Relaxed structures from a DFT study of GaN (P63mc) with Ge on 1.39% of the Ga sites (6.1×10²⁰ cm⁻³); periodic array of neutral dopants, at the undoped r2SCAN lattice

They can include metastable forms, forms that only their symmetry keeps from distorting, and reference structures, such as a clean host or a free molecule. Many lattices were held, and may come from another functional.

A doped cell (71 Ga, 1 Ge and 72 N atoms), relaxed in r2SCAN on the undoped crystal's lattice:
144
Lattice="0 11.0292 0 -9.5516 5.5146 0 0 0 15.5533" pbc="T T T"
N 0 1.838 1.948
N -3.181 1.837 1.959
N -7.96 4.599 1.959
N -4.775 4.595 1.952
N -1.589 4.594 1.959
N -6.371 7.352 1.959
N -3.184 7.353 1.955
N 0 7.353 1.952
N -7.962 10.108 1.959
N -4.776 10.11 1.952
N -1.592 10.113 1.959
N -6.368 12.867 1.955
Ga -1.589 0.921 2.569
Ga -6.366 3.676 2.587
Ga -3.186 3.678 2.587
Ga 0 3.673 2.569
Ga -7.963 6.436 2.569
Ga -4.775 6.432 2.587
Ga -1.591 6.435 2.587
Ga -6.365 9.192 2.587
Ga -3.186 9.191 2.587
Ga 0 9.188 2.587
Ga -4.777 11.947 2.587
Ga -7.96 11.95 2.587
N -6.374 3.684 4.544
N -3.186 3.678 4.544
N -4.786 6.435 4.544
N -1.588 6.424 4.544
N -6.365 9.193 4.544
N -3.177 9.199 4.544
N 0 9.188 4.544
N -7.963 11.939 4.544
N -4.766 11.95 4.544
N -1.541 0.949 4.564
N 0 3.618 4.564
N -8.011 6.463 4.564
Ge 0 1.838 5.185
Ga -3.197 1.853 5.194
Ga -4.78 4.598 5.188
Ga -1.611 4.599 5.194
Ga 0 7.348 5.188
Ga -6.355 7.367 5.194
Ga -3.184 7.353 5.183
Ga -7.941 10.114 5.194
Ga -4.771 10.113 5.188
Ga -1.586 10.092 5.194
Ga -6.368 12.867 5.183
Ga -7.966 15.606 5.194
N -3.184 1.84 7.138
N 0 1.838 7.076
N -4.776 4.596 7.138
N -1.593 4.595 7.138
N -6.368 7.354 7.138
N -3.184 7.353 7.135
N 0 7.353 7.138
N -7.958 10.109 7.138
N -4.776 10.11 7.138
N -1.591 10.109 7.138
N -6.368 12.867 7.135
N -7.961 15.624 7.138
Ga -6.364 3.673 7.782
Ga -3.188 3.679 7.786
Ga 0 3.697 7.779
Ga -7.942 6.424 7.779
Ga -4.771 6.432 7.782
Ga -1.593 6.438 7.782
Ga -6.364 9.193 7.786
Ga -3.187 9.188 7.782
Ga 0 9.187 7.786
Ga -4.78 11.947 7.782
Ga -1.61 11.938 7.779
Ga -7.959 11.953 7.782
N -1.587 0.922 9.72
N -6.368 3.677 9.731
N -3.185 3.677 9.732
N 0 3.671 9.72
N -7.965 6.437 9.72
N -4.776 6.434 9.731
N -1.592 6.433 9.731
N -6.367 9.191 9.732
N -3.183 9.191 9.731
N 0 9.19 9.732
N -7.96 11.948 9.731
N -4.775 11.949 9.731
Ga -3.184 1.839 10.37
Ga 0 1.838 10.375
Ga -7.96 4.595 10.37
Ga -4.777 4.596 10.374
Ga -1.593 4.596 10.37
Ga -6.367 7.353 10.37
Ga -3.184 7.353 10.373
Ga 0 7.352 10.374
Ga -7.959 10.11 10.37
Ga -4.775 10.111 10.374
Ga -1.592 10.109 10.37
Ga -6.368 12.867 10.373
N -3.183 1.838 12.321
N 0 1.838 12.323
N -7.96 4.597 12.321
N -4.776 4.595 12.325
N -1.591 4.595 12.321
N -6.369 7.352 12.321
N -3.184 7.353 12.324
N 0 7.353 12.325
N -7.961 10.11 12.321
N -4.776 10.11 12.325
N -1.592 10.111 12.321
N -6.368 12.867 12.324
Ga -6.368 3.676 12.961
Ga -3.183 3.676 12.96
Ga 0 3.678 12.96
Ga -7.958 6.433 12.96
Ga -4.776 6.434 12.961
Ga -1.592 6.434 12.961
Ga -6.368 9.191 12.96
Ga -3.184 9.191 12.961
Ga 0 9.192 12.96
Ga -7.96 11.948 12.961
Ga -4.776 11.949 12.961
Ga -1.593 11.948 12.96
N -1.593 0.919 14.915
N -6.369 3.676 14.916
N -3.183 3.676 14.916
N 0 3.677 14.915
N -7.959 6.433 14.915
N -4.776 6.434 14.916
N -1.592 6.433 14.916
N -6.368 9.191 14.916
N -3.183 9.191 14.916
N 0 9.192 14.916
N -7.959 11.948 14.916
N -4.775 11.949 14.916
Ga 0 1.838 15.539
Ga -4.776 4.596 15.55
Ga 0 7.353 15.55
Ga -4.776 10.11 15.55
Ga -3.185 1.838 15.55
Ga -7.959 4.595 15.55
Ga -1.593 4.596 15.55
Ga -6.367 7.353 15.55
Ga -3.184 7.353 15.551
Ga -7.959 10.111 15.55
Ga -1.592 10.109 15.55
Ga -6.368 12.867 15.551
